K2PdZn2Cl8 (C2/m)

This crystal was modelled from Tl2PdHg2Cl8 (C2/m) by replacing Tl by K, then replacing Hg by Zn.

Method
We optimised the atoms and lattice with plane-wave PBEsol, keeping the symmetry. We then ran the hybrid HSE06 on the result. For comparison we relaxed it with the machine-learned potential PET-OMat-S and r2SCAN.

Computing times, on virtual CPUs of a shared AMD EPYC server
Method | k-points | One run
PBEsol | 5×5×3 | 66 s on 1 CPU
r2SCAN | 5×5×3 | 58 s on 1 CPU
r2SCANh | 3×3×2 | 62 s on 2 CPUs
HSE06 | 3×3×2 | 55 s on 2 CPUs
PET-OMat-S | n/a | under 1 s on 1 CPU
One run is the wall time to compute the 13-atom cell from scratch, at fixed geometry with those k-points, plus any analysis of its bands, orbitals and charges, which differs between methods. Semilocal runs correct the energies, forces and stresses of HSE06 for a coarse k-mesh, and a single run's time leaves them out.

An atom moved by 0.9 Å as the cell relaxed, so its bonds may not be those that it was built with. The HSE06 k-mesh is coarse, which can put its gap about 0.1 eV off.

Structure
data_K2PdZn2Cl8
_symmetry_space_group_name_H-M 'C2/m'
_symmetry_Int_Tables_number 12
_cell_length_a 11.663
_cell_length_b 6.534
_cell_length_c 10.79
_cell_angle_alpha 90
_cell_angle_beta 116.77
_cell_angle_gamma 90
loop_
_atom_site_label
_atom_site_fract_x
_atom_site_fract_y
_atom_site_fract_z
Cl1 0.0634 0 0.6875
Cl2 0.3281 0 0.4972
Cl3 0.1202 0.2423 0.1591
Pd1 0 0 0
Zn1 0.1306 0 0.3335
K1 0.4064 0 0.2522

Pd has 4 Cl at 2.29 Å.

Properties
Property | PBEsol | HSE06 | PET-OMat-S | r2SCAN
Band gap (eV) | 1.77 | 3.37 | n/a | 1.58
Formation energy (eV/atom) | −1.266 | n/a | −1.407 | −1.458
Volume per atom (Å³) | 28.23 | n/a | 32.47 | 26.77
Harmonic-mean electron mass (m_e) | 2.412 | 2.528 | n/a | n/a
Harmonic-mean hole mass (m_e) | n/a | n/a | n/a | 2.41
Highest TO phonon at Γ (cm⁻¹) | 375 | n/a | 359 | 388

In PBEsol the gap is nearly direct; the valence edge is mainly Cl p and Pd d; the conduction edge is mainly Cl p and Pd d.

Stability
At 0 K, PBEsol finds a vibration that is very soft or unstable.